Relaxed structures from a DFT study of Be on Hf's site in HfO2 (P21/c); Be relaxed off the site, like an interstitial beside a vacancy

They can include metastable forms, forms that only their symmetry keeps from distorting, and reference structures, such as a clean host or a free molecule. Many lattices were held, and may come from another functional.

A supercell with the defect (1 Be, 23 Hf and 48 O atoms, charge -2), relaxed in r2SCAN:
72
Lattice="5.95 -5.1583 -5.2013 5.95 5.1583 -5.2013 9.3195 0 5.1823" pbc="T T T"
O 11.063 1.418 -7.789
O 11.603 -1.43 -7.64
O 13.591 0.913 -7.115
O 8.38 0.821 -6.966
Hf 10.181 -0.203 -6.762
Hf 15.264 -0.23 -6.699
Hf 7.259 -2.845 -6.255
Hf 7.239 2.401 -6.278
O 8.973 -1.72 -5.998
O 14.069 -1.711 -6.03
O 9 3.416 -6.028
O 10.793 1.238 -5.269
O 15.884 1.25 -5.332
O 6.138 3.832 -5.212
O 6.212 -1.257 -5.088
O 11.305 -1.25 -5.081
O 16.362 -1.254 -5.079
O 13.129 1.668 -4.467
O 8.017 -3.455 -4.395
O 7.986 1.762 -4.369
Hf 9.722 -2.341 -4.151
Hf 14.807 2.805 -4.153
Hf 14.813 -2.379 -4.123
Hf 9.7 2.824 -4.126
Hf 6.83 0.214 -3.705
Hf 11.921 0.226 -3.691
Hf 17.014 0.225 -3.67
O 8.636 4.411 -3.451
Be 7.77 -4.626 -3.447
O 13.638 -0.876 -3.423
O 18.699 -0.855 -3.433
O 8.572 -0.837 -3.427
O 10.375 -3.808 -2.731
O 5.279 1.281 -2.738
O 10.362 1.349 -2.715
O 15.422 1.341 -2.735
O 15.925 -1.354 -2.494
O 5.829 -1.318 -2.501
O 10.861 -1.312 -2.499
O 10.862 3.837 -2.478
O 12.663 -4.289 -1.82
O 2.508 0.841 -1.803
O 7.586 0.873 -1.807
O 12.688 0.895 -1.831
Hf 4.222 -0.238 -1.544
Hf 9.287 -0.209 -1.535
Hf 14.387 -0.233 -1.524
Hf 6.387 -2.838 -1.135
Hf 11.513 -2.791 -1.099
Hf 6.387 2.364 -1.115
Hf 11.516 2.367 -1.077
O 8.116 -1.706 -0.83
O 13.175 -1.671 -0.819
O 13.142 3.512 -0.802
O 14.914 -3.799 -0.264
O 4.85 1.245 -0.131
O 15.02 1.221 -0.131
O 9.94 1.25 -0.133
O 5.346 -1.261 0.1
O 10.424 -1.247 0.081
O 12.219 -3.438 0.792
O 7.156 1.703 0.798
O 12.268 1.712 0.781
Hf 14.011 -2.454 1.073
Hf 14.01 2.863 1.063
Hf 5.981 0.217 1.512
Hf 11.116 0.204 1.487
O 7.678 -0.891 1.791
O 12.815 -0.892 1.77
O 9.54 1.302 2.432
O 10.023 -1.327 2.645
Hf 8.47 -0.212 3.698

A supercell with the defect (1 Be, 47 Hf and 96 O atoms, charge -2), relaxed in r2SCAN:
144
Lattice="-4.2297 10.3166 -5.1886 -4.2297 -10.3166 -5.1886 -6.8102 0 10.3962" pbc="T T T"
O -8.754 -1.436 -7.617
O -6.766 0.913 -7.086
O -6.83 -4.291 -6.983
Hf -10.158 -0.2 -6.748
Hf -8.022 -2.794 -6.287
Hf -8.016 2.326 -6.313
O -6.287 -1.712 -6.003
O -6.285 3.443 -6.003
O -4.586 -8.952 -5.422
O -4.481 -3.904 -5.298
O -4.461 1.24 -5.297
O -4.474 6.37 -5.295
O -9.562 1.238 -5.244
O -9.06 -1.251 -5.051
O -7.263 -3.439 -4.367
O -7.236 1.666 -4.431
O -7.252 6.875 -4.373
Hf -5.495 -7.601 -4.095
Hf -10.63 -2.354 -4.112
Hf -5.554 -2.368 -4.1
Hf -5.555 2.783 -4.123
Hf -5.495 8.014 -4.104
Hf -8.405 -4.954 -3.665
Hf -3.347 -4.942 -3.675
Hf -8.441 0.214 -3.665
Hf -3.327 0.213 -3.653
Hf -8.422 5.382 -3.679
Hf -3.344 5.372 -3.681
O -6.697 -6.029 -3.394
O -6.722 -0.867 -3.393
O -11.788 -0.848 -3.395
O -6.733 4.266 -3.397
O -9.989 -3.831 -2.698
O -4.909 -3.826 -2.702
O -9.999 1.334 -2.679
O -4.921 1.321 -2.71
O -4.911 6.431 -2.722
O -5.06 -8.887 -2.575
O -4.364 -6.457 -2.484
O -9.503 -1.329 -2.462
O -4.424 -1.33 -2.478
O -9.504 3.827 -2.476
O -4.414 3.815 -2.491
O -7.691 -4.307 -1.769
O -2.595 -4.283 -1.787
O -12.78 0.854 -1.777
O -7.691 0.871 -1.783
O -2.621 0.859 -1.785
O -7.693 6.009 -1.779
Hf -5.964 -5.389 -1.523
Hf -11.075 -0.214 -1.496
Hf -5.977 -0.215 -1.511
Hf -5.967 4.942 -1.522
Hf -8.87 -2.801 -1.067
Hf -3.761 -2.789 -1.058
Hf -8.863 2.368 -1.067
Hf -3.761 2.366 -1.073
Hf -8.844 7.529 -1.071
O -7.144 -6.88 -0.799
O -12.218 -1.74 -0.81
O -7.157 -1.721 -0.803
O -2.128 -1.661 -0.791
O -7.147 3.438 -0.802
O -2.091 3.477 -0.807
O -7.149 8.601 -0.793
O -10.433 -3.905 -0.094
O -5.344 -3.912 -0.103
O -10.421 1.252 -0.093
O -5.349 1.255 -0.11
O -10.423 6.411 -0.098
O -5.338 6.409 -0.112
O -9.932 -6.402 0.126
O -4.838 -6.414 0.107
O -9.931 -1.248 0.134
O -4.867 -1.246 0.118
O -9.924 3.916 0.123
O -4.85 3.916 0.114
O -8.124 -8.581 0.822
O -13.229 -3.406 0.848
O -8.132 -3.439 0.825
O -13.2 1.713 0.828
O -8.127 1.725 0.825
O -3.057 1.736 0.82
O -8.124 6.886 0.827
Hf -6.401 -7.522 1.085
Hf -6.411 -2.368 1.086
Hf -11.527 -2.331 1.102
Hf -11.5 2.813 1.086
Hf -6.405 2.8 1.084
Hf -9.305 -4.943 1.535
Hf -9.298 0.221 1.533
Hf -4.203 0.22 1.522
Hf -9.293 5.388 1.543
O -7.575 -6.01 1.796
O -7.58 -0.858 1.791
O -2.514 -0.848 1.778
O -12.578 -0.741 1.767
Be -13.455 0.537 1.774
O -12.651 4.323 1.793
O -7.574 4.308 1.79
O -10.856 -3.815 2.501
O -5.764 -3.832 2.49
O -5.788 1.332 2.484
O -10.836 1.353 2.505
O -10.861 6.508 2.503
O -10.367 -6.496 2.728
O -10.35 -1.322 2.748
O -5.285 -1.338 2.706
O -10.357 3.843 2.723
O -5.272 3.827 2.711
O -10.335 9 2.675
O -8.555 -4.3 3.421
O -3.508 0.831 3.424
O -8.553 0.853 3.423
O -8.564 6.004 3.431
Hf -11.937 -5.385 3.702
Hf -6.839 -5.377 3.686
Hf -11.908 -0.229 3.725
Hf -6.832 -0.215 3.678
Hf -11.931 4.943 3.697
Hf -6.845 4.954 3.684
Hf -9.721 -2.8 4.132
Hf -9.716 2.369 4.126
Hf -4.624 2.357 4.112
Hf -9.757 7.569 4.14
Hf -9.751 -7.996 4.159
O -8.007 -6.874 4.4
O -8.004 -1.718 4.389
O -7.992 3.427 4.384
O -6.192 1.252 5.078
O -10.854 8.987 5.199
O -10.783 -6.393 5.32
O -10.788 -1.26 5.336
O -5.699 -1.245 5.292
O -10.785 3.885 5.318
O -8.981 -3.431 6.014
O -8.976 1.72 6.017
Hf -7.263 -2.352 6.282
Hf -7.256 2.792 6.287
Hf -5.054 0.215 6.704
O -8.431 -0.863 7.002
O -8.424 4.304 6.98
O -6.604 1.318 7.654
Hf -7.666 -0.207 8.924

A supercell with the defect (1 Be, 23 Hf and 48 O atoms, charge -2), relaxed in HSE06:
72
Lattice="5.9533 -5.1465 -5.1997 5.9533 5.1465 -5.1997 9.3196 0 5.1751" pbc="T T T"
O 11.073 1.418 -7.782
O 11.593 -1.429 -7.632
O 13.608 0.928 -7.119
O 8.389 0.832 -6.973
Hf 10.181 -0.199 -6.76
Hf 15.268 -0.226 -6.698
Hf 7.242 2.398 -6.271
Hf 7.262 -2.834 -6.249
O 8.969 -1.702 -5.983
O 14.066 -1.694 -6.018
O 8.996 3.422 -6.013
O 10.804 1.24 -5.266
O 15.897 1.252 -5.333
O 6.129 3.819 -5.215
O 6.208 -1.254 -5.082
O 11.302 -1.245 -5.077
O 16.357 -1.25 -5.078
O 13.14 1.655 -4.478
O 8.031 -3.453 -4.404
O 7.995 1.752 -4.377
Hf 9.725 -2.332 -4.15
Hf 14.809 2.801 -4.155
Hf 14.814 -2.371 -4.125
Hf 9.702 2.819 -4.127
Hf 6.833 0.215 -3.7
Hf 11.926 0.229 -3.688
Hf 17.019 0.227 -3.67
Be 7.784 -4.61 -3.443
O 13.633 -0.883 -3.41
O 18.695 -0.861 -3.423
O 8.567 -0.844 -3.413
O 8.638 4.399 -3.438
O 10.385 -3.798 -2.731
O 5.287 1.278 -2.737
O 10.371 1.347 -2.715
O 15.431 1.339 -2.738
O 5.823 -1.311 -2.498
O 10.857 -1.304 -2.497
O 15.92 -1.346 -2.494
O 10.858 3.832 -2.476
O 12.672 -4.264 -1.834
O 2.515 0.853 -1.812
O 7.594 0.886 -1.818
O 12.698 0.907 -1.843
Hf 4.22 -0.235 -1.545
Hf 9.287 -0.206 -1.536
Hf 14.387 -0.23 -1.526
Hf 6.388 -2.828 -1.133
Hf 11.517 -2.781 -1.097
Hf 6.388 2.361 -1.113
Hf 11.519 2.364 -1.077
O 8.109 -1.687 -0.817
O 13.17 -1.654 -0.807
O 13.132 3.52 -0.79
O 14.921 -3.784 -0.273
O 4.857 1.246 -0.131
O 15.031 1.219 -0.135
O 9.948 1.252 -0.135
O 5.339 -1.256 0.101
O 10.417 -1.243 0.08
O 12.228 -3.439 0.778
O 7.163 1.69 0.785
O 12.276 1.699 0.766
Hf 14.012 -2.447 1.068
Hf 14.006 2.858 1.058
Hf 5.982 0.219 1.513
Hf 11.117 0.205 1.487
O 7.67 -0.898 1.802
O 12.809 -0.898 1.778
O 9.547 1.301 2.426
O 10.015 -1.319 2.642
Hf 8.466 -0.209 3.691

A supercell with the defect (1 Be, 23 Hf and 48 O atoms, charge -2), relaxed in PBEsol:
72
Lattice="5.9388 -5.1564 -5.1834 5.9388 5.1564 -5.1834 9.2859 0 5.1461" pbc="T T T"
O 11.038 1.419 -7.76
O 11.589 -1.423 -7.624
O 13.551 0.898 -7.074
O 8.359 0.809 -6.926
Hf 10.164 -0.207 -6.739
Hf 15.233 -0.232 -6.686
Hf 12.302 2.319 -6.315
Hf 7.219 2.396 -6.254
Hf 7.238 -2.845 -6.233
O 8.958 -1.731 -5.992
O 14.043 -1.726 -6.03
O 8.986 3.403 -6.021
O 15.836 1.249 -5.311
O 10.761 1.24 -5.248
O 6.135 3.839 -5.192
O 6.205 -1.249 -5.08
O 11.28 -1.243 -5.078
O 16.328 -1.249 -5.081
O 7.988 -3.433 -4.368
O 13.085 1.69 -4.439
O 7.961 1.777 -4.342
Hf 14.779 -2.368 -4.122
Hf 9.7 -2.335 -4.14
Hf 9.681 2.829 -4.117
Hf 6.809 0.223 -3.691
Hf 11.885 0.233 -3.683
Hf 16.963 0.233 -3.669
O 18.654 -0.839 -3.451
O 8.62 4.42 -3.455
Be 7.73 -4.623 -3.433
O 13.61 -0.854 -3.437
O 8.557 -0.818 -3.433
O 10.338 -3.804 -2.717
O 5.26 1.289 -2.719
O 15.374 1.347 -2.727
O 10.328 1.352 -2.704
O 15.886 -1.352 -2.508
O 5.818 -1.319 -2.504
O 10.836 -1.314 -2.507
O 10.838 3.834 -2.488
O 12.617 -4.303 -1.807
O 2.495 0.828 -1.782
O 7.557 0.859 -1.79
O 12.643 0.878 -1.818
Hf 4.215 -0.24 -1.54
Hf 9.267 -0.213 -1.537
Hf 14.351 -0.234 -1.533
Hf 11.473 -2.793 -1.102
Hf 6.363 2.361 -1.113
Hf 11.477 2.363 -1.083
O 8.1 -1.719 -0.848
O 13.144 -1.686 -0.844
O 13.113 3.496 -0.828
O 14.867 -3.799 -0.269
O 4.828 1.245 -0.124
O 9.904 1.249 -0.132
O 14.967 1.224 -0.137
O 5.336 -1.255 0.086
O 10.398 -1.242 0.062
O 12.174 -3.416 0.792
O 7.122 1.726 0.805
O 12.224 1.73 0.779
Hf 8.834 -2.344 1.035
Hf 13.97 2.867 1.041
Hf 13.974 -2.442 1.052
Hf 5.953 0.225 1.501
Hf 11.075 0.213 1.469
O 12.781 -0.873 1.732
O 7.661 -0.866 1.759
O 9.503 1.308 2.419
O 9.993 -1.324 2.616
Hf 8.445 -0.211 3.67
